Relaxed structures: InAlPAs

The amount of Se in strained InAlPAs was varied, by putting it in place of one As atom in cells of 36 and 16 atoms. In each cell the atoms and the lattice normal to the strained plane relaxed.

InAlPAs (P3m1), under +1% of biaxial strain in the (0001) plane (on the ordered crystal's own axes), relaxed in PBEsol (GPAW):
{"group": "P3m1", "cell": {"a": 4.119, "c": 6.654}, "sites": [["Al", "1b", "1/3", "2/3", 0.0056], ["As", "1c", "2/3", "1/3", 0.89], ["In", "1c", "2/3", "1/3", 0.4943], ["P", "1b", "1/3", "2/3", 0.3622]]}

Se substituting for As in InAlPAs (P3m1), under +1% of biaxial strain in the (0001) plane (on the ordered crystal's own axes), 11.1% Se, relaxed in PBEsol (GPAW):
{"group": "R3m", "cell": {"a": 12.358, "c": 20.034}, "sites": [["Al", "9b", 0.1038, 0.5519, 0.1144], ["Al", "9b", 0.1108, 0.2215, 0.7798], ["Al", "9b", 0.111, 0.222, 0.1139], ["As", "3a", 0, 0, 0.075], ["As", "3a", 0, 0, 0.741], ["As", "18c", 0.0001, 0.3324, 0.0742], ["In", "3a", 0, 0, 0.2689], ["In", "3a", 0, 0, 0.6096], ["In", "3a", 0, 0, 0.9428], ["In", "18c", 0.0015, 0.3347, 0.6091], ["P", "9b", 0.1084, 0.5542, 0.899], ["P", "9b", 0.1107, 0.2214, 0.8981], ["P", "9b", 0.1109, 0.2219, 0.5652], ["Se", "3a", 0, 0, 0.4078]]}

Se substituting for As in InAlPAs (P3m1), under +1% of biaxial strain in the (0001) plane (on the ordered crystal's own axes), 25% Se, relaxed in PBEsol (GPAW):
16
Lattice="-2.0553 -3.57 -6.6793 2.064 3.5649 -6.6793 8.2386 0 -0.0053" pbc="T T T"
P 2.095 1.169 -10.93
P 6.163 1.173 -10.942
In 2.055 -1.201 -10.057
In 6.197 -1.199 -10.052
As 2.049 -1.197 -7.421
As 6.196 -1.199 -7.407
As 4.121 2.392 -7.421
Se 8.238 2.379 -7.409
Al 0.014 -2.386 -6.616
Al 4.118 -2.303 -6.613
Al 2.133 1.147 -6.626
Al 6.113 1.153 -6.613
P 2.064 1.187 -4.275
P 6.18 1.213 -4.263
In 6.185 -1.192 -3.513
In 2.063 -1.177 -3.378
